Relaxed structures: Mg2PN3

In Mg2PN3, every N atom was replaced by As or Sb. Each began in the structure of Mg2PN3, and the atoms and the lattice relaxed within its symmetry.

Mg2PN3 (Cmc21), relaxed in rev-vdW-DF2 (VASP):
{"group": "Cmc2_1", "cell": {"a": 9.741, "b": 5.664, "c": 4.736}, "sites": [["Mg", "8b", 0.1634, 0.1659, 0.5008], ["N", "4a", 0, 0.3891, 0.3753], ["N", "8b", 0.1409, 0.1967, 0.9481], ["P", "4a", 0, 0.338, 0.0205]]}

Mg2PN3 (Cmc21), relaxed in r2SCANh (our DFT code):
{"group": "Cmc2_1", "cell": {"a": 9.707, "b": 5.642, "c": 4.692}, "sites": [["Mg", "8b", 0.1634, 0.1661, 0.4984], ["N", "4a", 0, 0.3903, 0.3758], ["N", "8b", 0.1404, 0.1971, 0.9498], ["P", "4a", 0, 0.3382, 0.0215]]}

Mg2PN3 (Cmc21), relaxed in LDA (CP2K):
{"group": "Cmc2_1", "cell": {"a": 9.666, "b": 5.629, "c": 4.72}, "sites": [["Mg", "8b", 0.1632, 0.1658, 0.5024], ["N", "4a", 0, 0.3898, 0.3735], ["N", "8b", 0.1409, 0.1966, 0.9477], ["P", "4a", 0, 0.3382, 0.0199]]}

Mg2PAs3 (Cmc21), relaxed in N12 (VASP):
{"group": "Cmc2_1", "cell": {"a": 12.367, "b": 7.126, "c": 6.457}, "sites": [["As", "4a", 0, 0.3472, 0.6165], ["As", "8b", 0.1522, 0.2018, 0.0789], ["Mg", "8b", 0.1646, 0.1483, 0.4741], ["P", "4a", 0, 0.3515, 0.9837]]}

Mg2PAs3 (Cmc21), relaxed in r2SCANh (our DFT code):
{"group": "Cmc2_1", "cell": {"a": 12.424, "b": 7.151, "c": 6.54}, "sites": [["As", "4a", 0, 0.349, 0.6188], ["As", "8b", 0.1516, 0.2001, 0.0791], ["Mg", "8b", 0.1647, 0.1509, 0.4722], ["P", "4a", 0, 0.3502, 0.9848]]}

Mg2PSb3 (Cmc21), relaxed in rev-vdW-DF2 (VASP):
{"group": "Cmc2_1", "cell": {"a": 13.623, "b": 7.667, "c": 7.205}, "sites": [["Mg", "8b", 0.1666, 0.1378, 0.4708], ["P", "4a", 0, 0.3635, 0.9767], ["Sb", "4a", 0, 0.3248, 0.611], ["Sb", "8b", 0.1546, 0.2119, 0.0885]]}

Mg2PSb3 (Cmc21), relaxed in N12 (VASP):
{"group": "Cmc2_1", "cell": {"a": 13.485, "b": 7.627, "c": 7.043}, "sites": [["Mg", "8b", 0.1662, 0.1357, 0.4734], ["P", "4a", 0, 0.3638, 0.9768], ["Sb", "4a", 0, 0.3285, 0.61], ["Sb", "8b", 0.1538, 0.2142, 0.0863]]}

Mg2PSb3 (Cmc21), relaxed in r2SCANh (our DFT code):
{"group": "Cmc2_1", "cell": {"a": 13.536, "b": 7.666, "c": 7.166}, "sites": [["Mg", "8b", 0.1666, 0.145, 0.4707], ["P", "4a", 0, 0.3582, 0.9795], ["Sb", "4a", 0, 0.3344, 0.6145], ["Sb", "8b", 0.1535, 0.205, 0.0855]]}

Mg2PSb3 (Cmc21), relaxed in LDA (CP2K):
{"group": "Cmc2_1", "cell": {"a": 13.384, "b": 7.602, "c": 7.143}, "sites": [["Mg", "8b", 0.1651, 0.1447, 0.469], ["P", "4a", 0, 0.3586, 0.981], ["Sb", "4a", 0, 0.3322, 0.6158], ["Sb", "8b", 0.155, 0.2044, 0.0858]]}
